Relaxed structures: ScInAl2O6

A uniaxial stress strained ScInAl2O6 along [0001]. Positive strain is tensile. The atoms and the rest of the lattice relaxed, so that the only stress is the imposed one.

ScInAl2O6 (R3), -1.5% uniaxial strain along [0001], relaxed in PBE (VASP):
{"group": "R3", "cell": {"a": 5.168, "c": 13.232}, "sites": [["Al", "3a", 0, 0, 0.3528], ["Al", "3a", 0, 0, 0.8495], ["In", "3a", 0, 0, 0.6287], ["O", "9b", 0.0589, 0.3431, 0.4238], ["O", "9b", 0.0707, 0.7227, 0.9215], ["Sc", "3a", 0, 0, 0.1331]]}

ScInAl2O6 (R3), -3% uniaxial strain along [0001], relaxed in PBE (VASP):
{"group": "R3", "cell": {"a": 5.182, "c": 13.031}, "sites": [["Al", "3a", 0, 0, 0.353], ["Al", "3a", 0, 0, 0.8497], ["In", "3a", 0, 0, 0.6266], ["O", "9b", 0.0597, 0.343, 0.4245], ["O", "9b", 0.0712, 0.7232, 0.9221], ["Sc", "3a", 0, 0, 0.1311]]}

ScInAl2O6 (R3), -4.5% uniaxial strain along [0001], relaxed in PBE (VASP):
{"group": "R3", "cell": {"a": 5.196, "c": 12.829}, "sites": [["Al", "3a", 0, 0, 0.3532], ["Al", "3a", 0, 0, 0.8498], ["In", "3a", 0, 0, 0.6242], ["O", "9b", 0.0603, 0.3427, 0.4251], ["O", "9b", 0.0715, 0.7238, 0.9228], ["Sc", "3a", 0, 0, 0.129]]}

ScInAl2O6 (R3), -4.5% uniaxial strain along [0001], other dimensions held, relaxed in PBE (VASP):
{"group": "R3", "cell": {"a": 5.155, "c": 12.829}, "sites": [["Al", "3a", 0, 0, 0.1504], ["Al", "3a", 0, 0, 0.6471], ["In", "3a", 0, 0, 0.376], ["O", "9b", 0.0091, 0.3944, 0.9081], ["O", "9b", 0.014, 0.6083, 0.4104], ["Sc", "3a", 0, 0, 0.8712]]}
